Relaxed structures: Nb3Mo

In Nb3Mo, a fraction x of the Mo atoms was replaced by W. Every composition used one cell of 16 atoms with 4 of these sites, and the atoms and the lattice relaxed.

Nb3Mo (P4/mmm), relaxed in PBEsol (VASP):
{"group": "P4/mmm", "cell": {"a": 4.563, "c": 3.23}, "sites": [["Mo", "1c", 0.5, 0.5, 0], ["Nb", "1a", 0, 0, 0], ["Nb", "2e", 0, 0.5, 0.5]]}

Nb3Mo (P4/mmm), relaxed in SOGGA (VASP):
{"group": "P4/mmm", "cell": {"a": 4.554, "c": 3.222}, "sites": [["Mo", "1c", 0.5, 0.5, 0], ["Nb", "1a", 0, 0, 0], ["Nb", "2e", 0, 0.5, 0.5]]}

Nb12Mo3W (I4/mmm), relaxed in PBEsol (VASP):
{"group": "I4/mmm", "cell": {"a": 9.134, "c": 6.458}, "sites": [["Mo", "2a", 0, 0, 0], ["Mo", "4c", 0, 0.5, 0], ["Nb", "8h", 0.2493, 0.2493, 0.5], ["Nb", "16n", 0, 0.2503, 0.2493], ["W", "2b", 0, 0, 0.5]]}

Nb12Mo3W (I4/mmm), relaxed in SOGGA (VASP):
{"group": "I4/mmm", "cell": {"a": 9.117, "c": 6.441}, "sites": [["Mo", "2b", 0, 0, 0.5], ["Mo", "4c", 0, 0.5, 0], ["Nb", "8h", 0.2493, 0.2493, 0], ["Nb", "16n", 0, 0.2503, 0.2507], ["W", "2a", 0, 0, 0]]}

Nb6MoW (Cmmm), relaxed in r2SCAN (VASP):
{"group": "Cmmm", "cell": {"a": 6.507, "b": 9.224, "c": 4.613}, "sites": [["Mo", "2d", 0, 0, 0.5], ["Nb", "4f", 0.25, 0.25, 0.5], ["Nb", "4g", 0.2486, 0, 0], ["Nb", "4i", 0, 0.2518, 0], ["W", "2c", 0, 0.5, 0.5]]}

Nb6MoW (Cmmm), relaxed in PBEsol (VASP):
{"group": "Cmmm", "cell": {"a": 6.457, "b": 9.146, "c": 4.569}, "sites": [["Mo", "2d", 0, 0, 0.5], ["Nb", "4f", 0.25, 0.25, 0.5], ["Nb", "4g", 0.2486, 0, 0], ["Nb", "4i", 0, 0.2515, 0], ["W", "2c", 0, 0.5, 0.5]]}

Nb6MoW (Cmmm), relaxed in SOGGA (VASP):
{"group": "Cmmm", "cell": {"a": 6.44, "b": 9.127, "c": 4.561}, "sites": [["Mo", "2d", 0, 0, 0.5], ["Nb", "4f", 0.25, 0.25, 0.5], ["Nb", "4g", 0.2485, 0, 0], ["Nb", "4i", 0, 0.2515, 0], ["W", "2c", 0, 0.5, 0.5]]}

Nb12MoW3 (I4/mmm), relaxed in PBEsol (VASP):
{"group": "I4/mmm", "cell": {"a": 9.15, "c": 6.456}, "sites": [["Mo", "2b", 0, 0, 0.5], ["Nb", "8h", 0.2493, 0.2493, 0], ["Nb", "16n", 0, 0.2497, 0.2507], ["W", "2a", 0, 0, 0], ["W", "4c", 0, 0.5, 0]]}

Nb12MoW3 (I4/mmm), relaxed in SOGGA (VASP):
{"group": "I4/mmm", "cell": {"a": 9.132, "c": 6.441}, "sites": [["Mo", "2b", 0, 0, 0.5], ["Nb", "8h", 0.2493, 0.2493, 0], ["Nb", "16n", 0, 0.2497, 0.2506], ["W", "2a", 0, 0, 0], ["W", "4c", 0, 0.5, 0]]}

Nb3W (P4/mmm), relaxed in r2SCAN (VASP):
{"group": "P4/mmm", "cell": {"a": 4.617, "c": 3.253}, "sites": [["Nb", "1a", 0, 0, 0], ["Nb", "2e", 0, 0.5, 0.5], ["W", "1c", 0.5, 0.5, 0]]}

Nb3W (P4/mmm), relaxed in SOGGA (VASP):
{"group": "P4/mmm", "cell": {"a": 4.569, "c": 3.22}, "sites": [["Nb", "1a", 0, 0, 0], ["Nb", "2e", 0, 0.5, 0.5], ["W", "1c", 0.5, 0.5, 0]]}
